Relaxed structures: CrPd2Au6

In CrPd2Au6, every Au atom was replaced by Cu, Zn or Ag. Each began in the structure of CrPd2Au6, and the atoms and the lattice relaxed within its symmetry.

CrPd2Au6 (C2/m), spin-polarized, relaxed in PBEsol (VASP):
{"group": "C2/m", "cell": {"a": 12.062, "b": 3.965, "c": 6.379, "beta": 108.37}, "sites": [["Au", "4i", 0.1082, 0, 0.6691], ["Au", "4i", 0.1613, 0.5, 0.0023], ["Au", "4i", 0.2204, 0, 0.3327], ["Cr", "2a", 0, 0, 0], ["Pd", "4i", 0.0538, 0.5, 0.3289]]}

CrPd2Zn6 (C2/m), held on the lattice of CrPd2Au6, spin-polarized, relaxed in PBEsol (VASP):
{"group": "C2/m", "cell": {"a": 12.062, "b": 3.965, "c": 6.379, "beta": 108.37}, "sites": [["Cr", "2a", 0, 0, 0], ["Pd", "4i", 0.0651, 0.5, 0.3395], ["Zn", "4i", 0.0997, 0, 0.6628], ["Zn", "4i", 0.1576, 0.5, 0.995], ["Zn", "4i", 0.2177, 0, 0.3372]]}
